Relaxed structures: Ce4Rh12Si

One point defect at a time was put into Ce4Rh12Si: Si-on-Rh antisite (12-fold site); Rh-on-Ce antisite. The perfect cell has 34 atoms. Its lattice was held, and the atoms relaxed.

A neutral Si-on-Rh antisite (12-fold site) in Ce4Rh12Si (Im-3m), 34-atom cell, relaxed in r2SCAN:
{"group": "P-4m2", "cell": {"a": 8.244, "c": 8.244}, "sites": [["Ce", "4h", 0.2537, 0.2537, 0], ["Ce", "4i", 0.2396, 0.2396, 0.5], ["Rh", "1a", 0, 0, 0], ["Rh", "1b", 0.5, 0.5, 0], ["Rh", "1d", 0, 0, 0.5], ["Rh", "2g", 0, 0.5, 0.5204], ["Rh", "2g", 0, 0.5, 0.9633], ["Rh", "4j", 0, 0.2231, 0.2456], ["Rh", "4j", 0, 0.2507, 0.7515], ["Rh", "4k", 0.2531, 0.5, 0.7361], ["Rh", "4k", 0.2824, 0.5, 0.2722], ["Si", "1c", 0.5, 0.5, 0.5], ["Si", "2g", 0, 0.5, 0.2393]]}

A neutral Si-on-Rh antisite (12-fold site) in Ce4Rh12Si (Im-3m), 34-atom cell, relaxed in PBEsol:
{"group": "P-4m2", "cell": {"a": 8.182, "c": 8.182}, "sites": [["Ce", "4h", 0.2534, 0.2534, 0], ["Ce", "4i", 0.2403, 0.2403, 0.5], ["Rh", "1a", 0, 0, 0], ["Rh", "1b", 0.5, 0.5, 0], ["Rh", "1d", 0, 0, 0.5], ["Rh", "2g", 0, 0.5, 0.5205], ["Rh", "2g", 0, 0.5, 0.9615], ["Rh", "4j", 0, 0.2221, 0.2464], ["Rh", "4j", 0, 0.2504, 0.7508], ["Rh", "4k", 0.2526, 0.5, 0.7375], ["Rh", "4k", 0.2831, 0.5, 0.2709], ["Si", "1c", 0.5, 0.5, 0.5], ["Si", "2g", 0, 0.5, 0.2382]]}

A neutral Rh-on-Ce antisite in Ce4Rh12Si (Im-3m), 34-atom cell, relaxed in r2SCAN:
{"group": "R-3m", "cell": {"a": 11.659, "c": 14.279}, "sites": [["Ce", "3a", 0, 0, 0], ["Ce", "9d", 0, 0.5, 0.5], ["Ce", "9e", 0, 0.5, 0], ["Rh", "3b", 0, 0, 0.5], ["Rh", "18f", 0, 0.254, 0], ["Rh", "18g", 0, 0.2341, 0.5], ["Rh", "18h", 0.0876, 0.1753, 0.6556], ["Rh", "18h", 0.0979, 0.1957, 0.1557], ["Si", "6c", 0, 0, 0.2378]]}

A neutral Rh-on-Ce antisite in Ce4Rh12Si (Im-3m), 34-atom cell, relaxed in PBEsol:
{"group": "R-3m", "cell": {"a": 11.571, "c": 14.172}, "sites": [["Ce", "3a", 0, 0, 0], ["Ce", "9d", 0, 0.5, 0.5], ["Ce", "9e", 0, 0.5, 0], ["Rh", "3b", 0, 0, 0.5], ["Rh", "18f", 0, 0.2543, 0], ["Rh", "18g", 0, 0.235, 0.5], ["Rh", "18h", 0.0879, 0.1758, 0.6555], ["Rh", "18h", 0.0982, 0.1963, 0.1552], ["Si", "6c", 0, 0, 0.2376]]}
